Relaxed structures: NaLi2AcP2

A uniaxial stress strained NaLi2AcP2 along [0001]. Positive strain is tensile. Indices refer to the conventional cell of the ordered crystal (P-3m1). The atoms and the rest of the lattice relaxed, so that the only stress is the imposed one.

NaLi2AcP2 (P-3m1), relaxed in r2SCAN (VASP):
{"group": "P-3m1", "cell": {"a": 4.399, "c": 7.256}, "sites": [["Ac", "1b", 0, 0, 0.5], ["Li", "2d", "1/3", "2/3", 0.1461], ["Na", "1a", 0, 0, 0], ["P", "2d", "1/3", "2/3", 0.7607]]}

NaLi2AcP2 (P-3m1), relaxed in SCAN (VASP):
{"group": "P-3m1", "cell": {"a": 4.388, "c": 7.229}, "sites": [["Ac", "1b", 0, 0, 0.5], ["Li", "2d", "1/3", "2/3", 0.1446], ["Na", "1a", 0, 0, 0], ["P", "2d", "1/3", "2/3", 0.7606]]}

NaLi2AcP2 (P-3m1), -1.6% uniaxial strain along [0001], relaxed in HSE06 (VASP):
{"group": "P-3m1", "cell": {"a": 4.403, "c": 7.109}, "sites": [["Ac", "1b", 0, 0, 0.5], ["Li", "2d", "1/3", "2/3", 0.1414], ["Na", "1a", 0, 0, 0], ["P", "2d", "1/3", "2/3", 0.7601]]}

NaLi2AcP2 (P-3m1), -1.6% uniaxial strain along [0001], relaxed in PBEsol (VASP):
{"group": "P-3m1", "cell": {"a": 4.381, "c": 7.061}, "sites": [["Ac", "1b", 0, 0, 0.5], ["Li", "2d", "1/3", "2/3", 0.1448], ["Na", "1a", 0, 0, 0], ["P", "2d", "1/3", "2/3", 0.7587]]}

NaLi2AcP2 (P-3m1), -1.6% uniaxial strain along [0001], relaxed in r2SCAN (VASP):
{"group": "P-3m1", "cell": {"a": 4.415, "c": 7.12}, "sites": [["Ac", "1b", 0, 0, 0.5], ["Li", "2d", "1/3", "2/3", 0.1405], ["Na", "1a", 0, 0, 0], ["P", "2d", "1/3", "2/3", 0.7616]]}

NaLi2AcP2 (P-3m1), -0.8% uniaxial strain along [0001], relaxed in HSE06 (VASP):
{"group": "P-3m1", "cell": {"a": 4.397, "c": 7.167}, "sites": [["Ac", "1b", 0, 0, 0.5], ["Li", "2d", "1/3", "2/3", 0.1426], ["Na", "1a", 0, 0, 0], ["P", "2d", "1/3", "2/3", 0.7599]]}

NaLi2AcP2 (P-3m1), -0.8% uniaxial strain along [0001], relaxed in PBEsol (VASP):
{"group": "P-3m1", "cell": {"a": 4.374, "c": 7.118}, "sites": [["Ac", "1b", 0, 0, 0.5], ["Li", "2d", "1/3", "2/3", 0.1459], ["Na", "1a", 0, 0, 0], ["P", "2d", "1/3", "2/3", 0.7586]]}

NaLi2AcP2 (P-3m1), +0.8% uniaxial strain along [0001], relaxed in HSE06 (VASP):
{"group": "P-3m1", "cell": {"a": 4.384, "c": 7.282}, "sites": [["Ac", "1b", 0, 0, 0.5], ["Li", "2d", "1/3", "2/3", 0.1453], ["Na", "1a", 0, 0, 0], ["P", "2d", "1/3", "2/3", 0.7591]]}

NaLi2AcP2 (P-3m1), +0.8% uniaxial strain along [0001], relaxed in PBEsol (VASP):
{"group": "P-3m1", "cell": {"a": 4.361, "c": 7.233}, "sites": [["Ac", "1b", 0, 0, 0.5], ["Li", "2d", "1/3", "2/3", 0.1487], ["Na", "1a", 0, 0, 0], ["P", "2d", "1/3", "2/3", 0.7578]]}

NaLi2AcP2 (P-3m1), +1.6% uniaxial strain along [0001], relaxed in HSE06 (VASP):
{"group": "P-3m1", "cell": {"a": 4.378, "c": 7.34}, "sites": [["Ac", "1b", 0, 0, 0.5], ["Li", "2d", "1/3", "2/3", 0.1471], ["Na", "1a", 0, 0, 0], ["P", "2d", "1/3", "2/3", 0.7586]]}

NaLi2AcP2 (P-3m1), +1.6% uniaxial strain along [0001], relaxed in PBEsol (VASP):
{"group": "P-3m1", "cell": {"a": 4.355, "c": 7.29}, "sites": [["Ac", "1b", 0, 0, 0.5], ["Li", "2d", "1/3", "2/3", 0.1507], ["Na", "1a", 0, 0, 0], ["P", "2d", "1/3", "2/3", 0.7573]]}

NaLi2AcP2 (P-3m1), +1.6% uniaxial strain along [0001], relaxed in SCAN (VASP):
{"group": "P-3m1", "cell": {"a": 4.375, "c": 7.344}, "sites": [["Ac", "1b", 0, 0, 0.5], ["Li", "2d", "1/3", "2/3", 0.1475], ["Na", "1a", 0, 0, 0], ["P", "2d", "1/3", "2/3", 0.7597]]}

NaLi2AcP2 (P-3m1), +1.6% uniaxial strain along [0001], other dimensions held, relaxed in HSE06 (VASP):
{"group": "P-3m1", "cell": {"a": 4.39, "c": 7.34}, "sites": [["Ac", "1b", 0, 0, 0.5], ["Li", "2d", "1/3", "2/3", 0.1475], ["Na", "1a", 0, 0, 0], ["P", "2d", "1/3", "2/3", 0.7586]]}

NaLi2AcP2 (P-3m1), +1.6% uniaxial strain along [0001], other dimensions held, relaxed in PBEsol (VASP):
{"group": "P-3m1", "cell": {"a": 4.368, "c": 7.29}, "sites": [["Ac", "1b", 0, 0, 0.5], ["Li", "2d", "1/3", "2/3", 0.1507], ["Na", "1a", 0, 0, 0], ["P", "2d", "1/3", "2/3", 0.757]]}
